Monoclinic AuGaS2 from first principles

AuGaS2 was modelled from AuInS2 (C2/m; itself made from MnS by substitution) by replacing In by Ga.

How was it computed?
We optimised the atoms and lattice with plane-wave PBE in VASP, keeping the symmetry. For comparison we relaxed it with the machine-learned potential MACE-MPA-0.

Computing times, on virtual CPUs of a shared server
Method | k-points | One run
PBE (VASP) | 12×12×6 | 2.9 min on 1 CPU
r2SCAN (VASP) | 12×12×6 | 3.2 min on 4 CPUs
MACE-MPA-0 | n/a | under 1 s on 1 CPU
One run is the wall time to compute the 4-atom cell from scratch, at fixed geometry with those k-points, plus any analysis of its bands, orbitals and charges, which differs between methods.

A machine-learned potential finds that this structure, once disturbed, distorts and gains at least 191 meV per atom. The density of states is a broadened average over interpolated bands, and can be 20% or more from the value at the Fermi level itself. The formation energy's elemental references include the S8 molecule. The Fermi velocity is from interpolated bands, which at times puts it 10 to 20% too low.

Where are the atoms?
data_AuGaS2
_symmetry_space_group_name_H-M 'C2/m'
_symmetry_Int_Tables_number 12
_cell_length_a 6.401
_cell_length_b 3.628
_cell_length_c 7.091
_cell_angle_alpha 90
_cell_angle_beta 116.36
_cell_angle_gamma 90
loop_
_atom_site_label
_atom_site_fract_x
_atom_site_fract_y
_atom_site_fract_z
S1 0.2114 0 0.7776
Ga1 0 0 0
Au1 0 0.5 0.5

What is known of its stability?
At 0 K, MACE-MPA-0 finds it unstable, with imaginary vibration at the zone centre (down to 37i cm⁻¹).

What does the calculation predict?
Method | Formation energy (eV/atom) | Volume per atom (Å³) | Density of states at E_F (states/eV per atom) | Mean Fermi velocity (10⁵ m/s)
PBE | −0.161 | 18.45 | 0.29 | 5.5
MACE-MPA-0 | −0.196 | 19.09 | n/a | n/a

It has no band gap in PBE, and the states at the Fermi level are mainly S p and Au d.